Magnetic moments of CsRbVO3 (Cmce)

The starting structure is that of Cs2CoO3 (Cmce), with Co replaced by V, and the Cs on one of its sites replaced by Rb.

Method
VASP relaxed the atoms and the lattice in PBE+U, with PBE PAW potentials (O, V_pv, Rb_sv, Cs_sv), a 520 eV cutoff, Gaussian smearing of 0.05 eV, U = 3.25 eV on V d and 4×4×2 k-points along the computed cell's own vectors. r2SCAN was run once at that geometry, with no U, from the same starting spins. The spins are collinear and spin–orbit coupling is left out, so no moment has an orbital part. An atom's moment is the part within a sphere round it, so the atoms' moments needn't add up to the cell's. In a test, such moments on V to Ni lay typically 0.2 to 0.4 μB from measured ordered moments. In a test, a search of spin orders like the one below ended with antiparallel spins for three in four known antiferromagnets, and with parallel ones for seven in eight ferromagnets.

Computing times, on virtual CPUs of a shared server
Method | k-points | Work | Runs | Total CPU time
PBE+U (VASP) | 4×4×2 | 1 cell of 24 atoms, relaxed | 8 | 6.8 h
r2SCAN (VASP) | 4×4×2 | 1 cell of 24 atoms, fixed geometry | 1 | 2.2 h
A total includes any relaxation, mostly from another method's geometry, and further runs for band edges, spin states, other properties or references, whose cells and meshes can differ.

The PBE+U formation energy is against the pure elements, each relaxed by the same method but with no U on V. It includes the fitted corrections of Wang et al. (2021) that the Materials Project uses: −0.687 eV for each O and −1.700 eV for each V. In a test on known compounds, such values lay typically 0.05 eV per atom from measured enthalpies, and over 0.18 in one case of ten. It doesn't show whether the crystal is stable against other compounds.

Results
Net spin moment of the 24-atom cell: PBE+U gives 0.00 μB, r2SCAN gives 0.00 μB
Formation energy: PBE+U gives −2.212 eV/atom
Volume: PBE+U gives 22.20 Å³ per atom

In PBE+U the state given has antiparallel spins that cancel, and a gap at the computed k-points. Its spins started with sizes of 3 μB on V. The crystal was first relaxed from a start with parallel spins, and two other patterns of signs were then tried at that geometry. The lower lay 35 meV per atom of V below the first state, so it was relaxed in its turn and is the one given. The first had parallel spins, with a net moment of 4.00 μB for this cell. An order that wasn't tried may lie lower. The relaxation kept the symmetry of the atoms and their starting spins. Any distortions of under 0.02 Å were then averaged out.

Structure
The crystal is orthorhombic (Cmce). Its 24-atom cell in POSCAR format:
CsRbVO3
1.0
3.0644 -6.3191 0
3.0644 6.3191 0
0 0 13.7599
O V Rb Cs
12 4 4 4
Direct
0.1603 0.8397 0.0758
0.8397 0.1603 0.9242
0.3397 0.6603 0.5758
0.6603 0.3397 0.4242
0.3915 0.6085 0.1415
0.6085 0.3915 0.8585
0.1085 0.8915 0.6415
0.8915 0.1085 0.3585
0.9827 0.5173 0.25
0.5173 0.9827 0.75
0.0173 0.4827 0.75
0.4827 0.0173 0.25
0.2553 0.7447 0.1701
0.7447 0.2553 0.8299
0.2447 0.7553 0.6701
0.7553 0.2447 0.3299
0.4301 0.5699 0.3634
0.5699 0.4301 0.6366
0.0699 0.9301 0.8634
0.9301 0.0699 0.1366
0.6248 0.3752 0.0828
0.3752 0.6248 0.9172
0.8752 0.1248 0.5828
0.1248 0.8752 0.4172

Spin moments in μB, in the same order of atoms:
PBE+U: −0.04 0.04 −0.04 0.04 −0.03 0.03 −0.03 0.03 0.00 0.00 0.00 0.00 0.93 −0.93 0.93 −0.93 0.00 0.00 0.00 0.00 0.00 0.00 0.00 0.00
r2SCAN: −0.04 0.04 −0.04 0.04 −0.03 0.03 −0.03 0.03 0.00 0.00 0.00 0.00 0.84 −0.84 0.84 −0.84 0.00 0.00 0.00 0.00 0.00 0.00 0.00 0.00